Relaxed structures: SrPd2Si2

Shear strain was applied to SrPd2Si2 between [001] and [110]. The strain is the decrease of the right angle between them, in hundredths of a radian. Indices refer to the conventional cell of the ordered crystal (P4/nmm). Only the atoms relaxed in the strained cells.

SrPd2Si2 (P4/nmm), relaxed in r2SCAN:
{"group": "P4/nmm", "origin": 2, "cell": {"a": 4.286, "c": 10.084}, "sites": [["Pd", "2a", 0.25, 0.75, 0], ["Pd", "2c", 0.25, 0.25, 0.3769], ["Si", "2b", 0.25, 0.75, 0.5], ["Si", "2c", 0.25, 0.25, 0.1222], ["Sr", "2c", 0.25, 0.25, 0.7462]]}

SrPd2Si2 (P4/nmm), relaxed in r2SCAN+D3(BJ)-ATM:
{"group": "P4/nmm", "origin": 2, "cell": {"a": 4.269, "c": 10.043}, "sites": [["Pd", "2a", 0.25, 0.75, 0], ["Pd", "2c", 0.25, 0.25, 0.3762], ["Si", "2b", 0.25, 0.75, 0.5], ["Si", "2c", 0.25, 0.25, 0.1229], ["Sr", "2c", 0.25, 0.25, 0.7463]]}

SrPd2Si2 (P4/nmm), +1.12% shear strain between [001] and [110], relaxed in r2SCAN:
{"group": "C2/m", "cell": {"a": 6.062, "b": 6.062, "c": 10.083, "beta": 90.64}, "sites": [["Pd", "4g", 0, 0.2492, 0], ["Pd", "4i", 0.2499, 0.5, 0.3769], ["Si", "4h", 0, 0.2514, 0.5], ["Si", "4i", 0.2497, 0, 0.8777], ["Sr", "4i", 0.2494, 0, 0.2537]]}

SrPd2Si2 (P4/nmm), +1.12% shear strain between [001] and [110], relaxed in PBEsol:
{"group": "C2/m", "cell": {"a": 6.016, "b": 6.016, "c": 9.986, "beta": 90.64}, "sites": [["Pd", "4g", 0, 0.2491, 0], ["Pd", "4i", 0.2497, 0.5, 0.3758], ["Si", "4h", 0, 0.2512, 0.5], ["Si", "4i", 0.2497, 0, 0.8761], ["Sr", "4i", 0.2494, 0, 0.2539]]}

SrPd2Si2 (P4/nmm), +1.12% shear strain between [001] and [110], relaxed in r2SCAN+D3(BJ)-ATM:
{"group": "C2/m", "cell": {"a": 6.037, "b": 6.037, "c": 10.043, "beta": 90.64}, "sites": [["Pd", "4g", 0, 0.2492, 0], ["Pd", "4i", 0.25, 0.5, 0.3762], ["Si", "4h", 0, 0.2514, 0.5], ["Si", "4i", 0.2497, 0, 0.8771], ["Sr", "4i", 0.2494, 0, 0.2537]]}

SrPd2Si2 (P4/nmm), +2.25% shear strain between [001] and [110], relaxed in r2SCAN:
{"group": "C2/m", "cell": {"a": 6.062, "b": 6.062, "c": 10.084, "beta": 91.29}, "sites": [["Pd", "4g", 0, 0.2484, 0], ["Pd", "4i", 0.2499, 0.5, 0.3769], ["Si", "4h", 0, 0.2527, 0.5], ["Si", "4i", 0.2494, 0, 0.8777], ["Sr", "4i", 0.2489, 0, 0.2537]]}

SrPd2Si2 (P4/nmm), +2.25% shear strain between [001] and [110], relaxed in PBEsol:
{"group": "C2/m", "cell": {"a": 6.016, "b": 6.016, "c": 9.986, "beta": 91.29}, "sites": [["Pd", "4g", 0, 0.2483, 0], ["Pd", "4i", 0.2495, 0.5, 0.3758], ["Si", "4h", 0, 0.2524, 0.5], ["Si", "4i", 0.2493, 0, 0.8761], ["Sr", "4i", 0.2489, 0, 0.2539]]}

SrPd2Si2 (P4/nmm), +2.25% shear strain between [001] and [110], relaxed in r2SCAN+D3(BJ)-ATM:
{"group": "C2/m", "cell": {"a": 6.037, "b": 6.037, "c": 10.044, "beta": 91.29}, "sites": [["Pd", "4g", 0, 0.2484, 0], ["Pd", "4i", 0.2499, 0.5, 0.3762], ["Si", "4h", 0, 0.2528, 0.5], ["Si", "4i", 0.2494, 0, 0.8771], ["Sr", "4i", 0.2489, 0, 0.2537]]}

SrPd2Si2 (P4/nmm), +3.38% shear strain between [001] and [110], relaxed in r2SCAN:
{"group": "C2/m", "cell": {"a": 6.063, "b": 6.062, "c": 10.085, "beta": 91.94}, "sites": [["Pd", "4g", 0, 0.2476, 0], ["Pd", "4i", 0.2498, 0.5, 0.3769], ["Si", "4h", 0, 0.2541, 0.5], ["Si", "4i", 0.2491, 0, 0.8777], ["Sr", "4i", 0.2483, 0, 0.2537]]}

SrPd2Si2 (P4/nmm), +3.38% shear strain between [001] and [110], relaxed in PBEsol:
{"group": "C2/m", "cell": {"a": 6.017, "b": 6.016, "c": 9.987, "beta": 91.94}, "sites": [["Pd", "4g", 0, 0.2474, 0], ["Pd", "4i", 0.2492, 0.5, 0.3758], ["Si", "4h", 0, 0.2535, 0.5], ["Si", "4i", 0.249, 0, 0.8761], ["Sr", "4i", 0.2483, 0, 0.2539]]}

SrPd2Si2 (P4/nmm), +3.38% shear strain between [001] and [110], relaxed in r2SCAN+D3(BJ)-ATM:
{"group": "C2/m", "cell": {"a": 6.038, "b": 6.037, "c": 10.045, "beta": 91.94}, "sites": [["Pd", "4g", 0, 0.2476, 0], ["Pd", "4i", 0.2499, 0.5, 0.3763], ["Si", "4h", 0, 0.2542, 0.5], ["Si", "4i", 0.2491, 0, 0.8771], ["Sr", "4i", 0.2483, 0, 0.2537]]}
